Relaxed structures: MoReS2Se2

In MoReS2Se2, every Re atom was replaced by Nb, Ta or W. Each began in the structure of MoReS2Se2, and the atoms and the lattice relaxed within its symmetry.

MoNbS2Se2 (P3m1), held on the lattice of MoReS2Se2, relaxed in PBE+D3(BJ) (VASP):
{"group": "P3m1", "cell": {"a": 3.184, "c": 12.391}, "sites": [["Mo", "1a", 0, 0, 0.2537], ["Nb", "1c", "2/3", "1/3", 0.7567], ["S", "1a", 0, 0, 0.885], ["S", "1c", "2/3", "1/3", 0.3776], ["Se", "1a", 0, 0, 0.6123], ["Se", "1c", "2/3", "1/3", 0.1146]]}
